Relaxed structures: GeSi5

In GeSi5, one Ge atom in 8 was replaced by C or In. All runs used one cell of 48 atoms, in which the atoms and the lattice relaxed.

GeSi5 (P2), relaxed in r2SCAN:
{"group": "P2", "cell": {"a": 5.477, "b": 5.477, "c": 8.656, "beta": 108.42}, "sites": [["Ge", "2e", 0.3335, 0.5, 0.6669], ["Si", "1a", 0, 0.5, 0], ["Si", "1b", 0, 0.2436, 0.5], ["Si", "1c", 0.5, 0, 0], ["Si", "1d", 0.5, 0.7563, 0.5], ["Si", "2e", 0.165, 0.7517, 0.8354], ["Si", "2e", 0.166, 0, 0.332], ["Si", "2e", 0.3295, 0.2483, 0.1646]]}

GeSi5 (P2), relaxed in PBEsol:
{"group": "P2", "cell": {"a": 5.468, "b": 5.468, "c": 8.641, "beta": 108.42}, "sites": [["Ge", "2e", 0.3335, 0.5, 0.6668], ["Si", "1a", 0, 0.5, 0], ["Si", "1b", 0, 0.2432, 0.5], ["Si", "1c", 0.5, 0, 0], ["Si", "1d", 0.5, 0.7568, 0.5], ["Si", "2e", 0.1649, 0.7518, 0.8355], ["Si", "2e", 0.1659, 0, 0.3318], ["Si", "2e", 0.3294, 0.2482, 0.1645]]}

GeSi5 (started in P2), relaxed in HISS:
{"group": "C222", "cell": {"a": 5.454, "b": 16.364, "c": 5.454}, "sites": [["Ge", "4h", 0, 0.3334, 0.5], ["Si", "2b", 0, 0.5, 0], ["Si", "2d", 0, 0, 0.5], ["Si", "4g", 0, 0.166, 0], ["Si", "4k", 0.25, 0.25, 0.2439], ["Si", "8l", 0.2473, 0.0823, 0.7516]]}

C substituting for Ge in GeSi5 (P2), 1 in 8, relaxed in r2SCAN:
48
Lattice="-2.7104 8.1324 -5.4262 2.7109 -8.1327 -5.4268 -10.8527 -0.0034 0.0005" pbc="T T T"
Si -8.149 0.07 -10.772
Si -4.138 -1.344 -9.552
Si -9.521 -1.339 -9.504
Si -1.343 1.332 -9.514
Si -6.975 1.533 -9.282
Ge -8.14 -2.708 -8.133
Ge -2.713 -2.66 -8.146
Si -5.505 0.013 -8.131
Si -10.776 0.08 -8.145
C -8.14 2.703 -8.134
Ge -2.712 2.709 -8.145
Si -9.298 1.546 -6.979
Si -6.994 3.851 -6.962
Si -1.287 -1.289 -6.783
Si -4.088 1.319 -6.787
Si -12.204 4.082 -6.763
Si -9.46 -4.074 -6.719
Si -4.057 -4.054 -6.743
Si -6.762 -1.391 -6.717
Si -8.128 0.065 -5.497
Si -10.782 2.711 -5.503
Si -5.497 2.686 -5.503
Si -8.147 5.358 -5.501
Si 0.01 -2.697 -5.433
Si -2.704 -0.003 -5.432
Si -2.721 5.432 -5.43
Si -8.073 -5.435 -5.349
Si -2.78 -5.434 -5.35
Si -5.417 -2.777 -5.342
Si -1.358 -4.061 -4.109
Si -9.464 -1.337 -4.123
Si -4.075 -1.344 -4.076
Si -6.764 1.332 -4.08
Si -1.297 1.335 -4.12
Si -9.499 4.069 -4.102
Si -4.115 4.07 -4.141
Si -6.575 -4.267 -3.875
Ge -2.788 -2.792 -2.714
Ge -8.063 -2.726 -2.708
Si -5.425 -0.004 -2.705
Si -0.001 -0.044 -2.719
Ge -8.138 2.708 -2.709
Ge -2.712 2.709 -2.717
Si -1.393 -1.388 -1.358
Si -6.772 -1.293 -1.292
Si -9.523 1.324 -1.339
Si -4.118 1.344 -1.315
Si -2.725 -0.008 -0.006

C substituting for Ge in GeSi5 (P2), 1 in 8, relaxed in PBEsol:
48
Lattice="-2.7055 8.1156 -5.4159 2.7063 -8.1147 -5.415 -10.8352 -0.0039 0.0009" pbc="T T T"
Si -8.134 0.075 -10.746
Si -9.508 -1.335 -9.485
Si -4.135 -1.34 -9.534
Si -1.34 1.327 -9.494
Si -6.971 1.532 -9.252
Ge -8.129 -2.699 -8.115
Ge -2.708 -2.648 -8.13
Si -5.5 0.008 -8.118
Si -10.754 0.086 -8.127
C -8.125 2.696 -8.117
Ge -2.707 2.705 -8.13
Si -9.275 1.548 -6.971
Si -6.99 3.836 -6.951
Si -1.28 -1.28 -6.771
Si -4.083 1.311 -6.78
Si -9.443 -4.067 -6.7
Si -4.046 -4.043 -6.723
Si -6.75 -1.391 -6.697
Si -12.181 4.076 -6.748
Si -8.118 0.069 -5.489
Si -10.761 2.702 -5.496
Si -5.492 2.676 -5.496
Si -8.132 5.345 -5.492
Si 0.013 -2.688 -5.423
Si -2.698 0 -5.42
Si -2.719 5.42 -5.422
Si -8.056 -5.422 -5.332
Si -2.779 -5.43 -5.335
Si -5.41 -2.776 -5.325
Si -1.356 -4.052 -4.107
Si -9.446 -1.331 -4.115
Si -4.069 -1.34 -4.065
Si -6.754 1.327 -4.068
Si -1.291 1.334 -4.111
Si -9.485 4.061 -4.097
Si -4.114 4.061 -4.139
Si -6.555 -4.262 -3.857
Ge -2.787 -2.792 -2.706
Ge -8.046 -2.716 -2.706
Si -5.414 -0.003 -2.699
Si -0.003 -0.048 -2.716
Ge -8.124 2.704 -2.702
Ge -2.709 2.706 -2.713
Si -1.394 -1.385 -1.357
Si -6.759 -1.285 -1.286
Si -9.511 1.318 -1.338
Si -4.113 1.342 -1.313
Si -2.722 -0.007 -0.008

In substituting for Ge in GeSi5 (P2), 1 in 8, relaxed in r2SCAN:
48
Lattice="-2.7501 8.2376 -5.5022 2.7501 -8.2377 -5.5025 -10.9799 0.0069 0" pbc="T T T"
Si -2.742 0.004 -11.001
Si -6.778 1.291 -9.721
Si -9.615 -1.347 -9.639
Si -4.115 -1.349 -9.612
Si -1.353 1.361 -9.634
Ge -2.744 -2.765 -8.256
Ge -8.23 -2.738 -8.255
Si -5.469 0.012 -8.266
In -8.236 2.747 -8.26
Ge -2.747 2.745 -8.252
Si -0.018 -0.022 -8.247
Si 1.362 -4.119 -6.854
Si -1.376 -1.374 -6.865
Si -6.847 -1.322 -6.893
Si -4.139 1.37 -6.864
Si -4.123 -4.121 -6.838
Si -9.695 1.286 -6.788
Si -12.35 4.115 -6.839
Si -6.797 4.196 -6.761
Si -8.249 -5.49 -5.527
Si -2.724 -5.507 -5.527
Si -5.504 -2.704 -5.534
Si -0.002 -2.736 -5.499
Si -8.246 -0.019 -5.481
Si -2.752 0.004 -5.504
Si -11 2.728 -5.48
Si -5.473 2.751 -5.48
Si -8.227 5.532 -5.478
Si -2.741 5.502 -5.504
Si -1.375 -4.121 -4.157
Si -6.927 -4.048 -4.244
Si -9.608 4.123 -4.162
Si -9.636 -1.353 -4.112
Si -4.138 -1.355 -4.138
Si -6.85 1.36 -4.137
Si -1.377 1.361 -4.122
Si -4.1 4.116 -4.146
Ge -8.252 -2.747 -2.762
Si -10.979 0.028 -2.753
Si -5.492 0.002 -2.753
Ge -8.237 2.748 -2.756
Ge -2.727 -2.719 -2.746
Ge -2.747 2.745 -2.749
Si -6.847 -1.379 -1.389
Si -1.338 -1.336 -1.361
Si -9.616 1.366 -1.361
Si -4.122 1.359 -1.378
Si -8.219 -0.021 -0.03

In substituting for Ge in GeSi5 (P2), 1 in 8, relaxed in PBEsol:
48
Lattice="-2.7436 8.2244 -5.4901 2.7433 -8.2246 -5.4903 -10.9587 0.005 -0.0002" pbc="T T T"
Si -2.738 0.004 -10.976
Si -6.767 1.289 -9.7
Si -9.598 -1.346 -9.618
Si -4.108 -1.346 -9.59
Si -1.349 1.357 -9.613
Ge -2.74 -2.765 -8.238
Ge -8.214 -2.736 -8.236
Si -5.459 0.014 -8.247
Si -0.02 -0.025 -8.228
In -8.22 2.741 -8.239
Ge -2.741 2.741 -8.234
Si -1.375 -1.373 -6.851
Si -6.833 -1.318 -6.878
Si -4.117 -4.115 -6.821
Si 1.36 -4.112 -6.835
Si -9.675 1.281 -6.777
Si -4.132 1.368 -6.847
Si -12.325 4.105 -6.821
Si -6.786 4.188 -6.748
Si -8.234 -5.487 -5.514
Si -2.721 -5.498 -5.514
Si -5.494 -2.698 -5.523
Si -0.002 -2.729 -5.485
Si -8.23 -0.022 -5.467
Si -2.746 0.003 -5.493
Si -10.977 2.72 -5.469
Si -5.464 2.745 -5.468
Si -8.21 5.526 -5.465
Si -2.735 5.495 -5.492
Si -6.91 -4.045 -4.237
Si -9.588 4.115 -4.157
Si -1.374 -4.113 -4.149
Si -9.619 -1.352 -4.103
Si -4.131 -1.352 -4.129
Si -6.837 1.357 -4.13
Si -1.374 1.357 -4.114
Si -4.091 4.109 -4.141
Ge -8.236 -2.748 -2.756
Ge -2.721 -2.714 -2.738
Si -10.957 0.028 -2.747
Si -5.483 0.002 -2.747
Ge -8.221 2.743 -2.75
Ge -2.741 2.741 -2.743
Si -6.833 -1.379 -1.387
Si -1.334 -1.331 -1.358
Si -9.597 1.361 -1.358
Si -4.115 1.355 -1.373
Si -8.205 -0.024 -0.031
